Tetragonal Ti2Nb2MoNi from first principles

This crystal was modelled from Ti4MoNi (P4/mmm) by replacing 50% of the Ti by Nb in an ordered pattern.

The geometry is from r2SCAN (our DFT code, 500 eV cutoff) under symmetry constraints. Single-point runs followed with the hybrid HSE06 (our DFT code). Values from PBEsol (our DFT code) and the machine-learned potential SevenNet-l3i5 follow a separate relaxation.

Computing times, on virtual CPUs of a shared AMD EPYC server
Method | k-points | One run
r2SCAN (our DFT code) | 12×12×4 | 76 s on 1 CPU
r2SCAN (VASP) | 12×12×4 | not given
PBEsol (our DFT code) | 12×12×4 | 48 s on 1 CPU
r2SCAN (our DFT code, second run) | 12×12×4 | 50 s on 1 CPU
HSE06 (our DFT code) | 10×10×3 | 62 s on 4 CPUs
HISS (our DFT code) | 10×10×3 | 79 s on 4 CPUs
SevenNet-l3i5 | n/a | under 1 s on 1 CPU
One run is the wall time to compute the 6-atom cell from scratch, at fixed geometry with those k-points, plus any analysis of its bands, orbitals and charges, which differs between methods.

The properties listed below are for a state with no moment on Ni. HSE06 tends to make a metal's bands too wide and its moments too large, so a GGA is often nearer to measurement. The density of states is a broadened average over interpolated bands, and can be 20% or more from the value at the Fermi level itself.

Property | Method and value
Formation energy (eV/atom) | r2SCAN gives −0.108, PBEsol gives −0.124, SevenNet-l3i5 gives −0.142
Volume per atom (Å³) | r2SCAN gives 15.82, PBEsol gives 15.42, SevenNet-l3i5 gives 16.06
Bulk modulus (GPa) | PBEsol gives 177, SevenNet-l3i5 gives 158
Density of states at E_F (states/eV per atom) | r2SCAN gives 1.01, HSE06 gives 0.79, PBEsol gives 1.07
Highest phonon at Γ (cm⁻¹) | PBEsol gives 279, SevenNet-l3i5 gives 218

It has no band gap in r2SCAN. It has none in HSE06 or HISS either.

At 0 K, PBEsol finds no imaginary vibration at the zone centre, though SevenNet-l3i5 finds it unstable, with imaginary vibration in a supercell of 24 atoms (down to 72i cm⁻¹).

The crystal is tetragonal (P4mm). Its primitive cell in POSCAR format:
Ti2Nb2MoNi
1.0
0 -2.2252 2.2252
0 2.2252 2.2252
-9.5826 0 0
Nb Ti Ni Mo
2 2 1 1
Direct
0 0 0.3477
0.5 0.5 0.8339
0 0 0.656
0.5 0.5 0.1613
0.5 0.5 0.5042
0 0 0.9969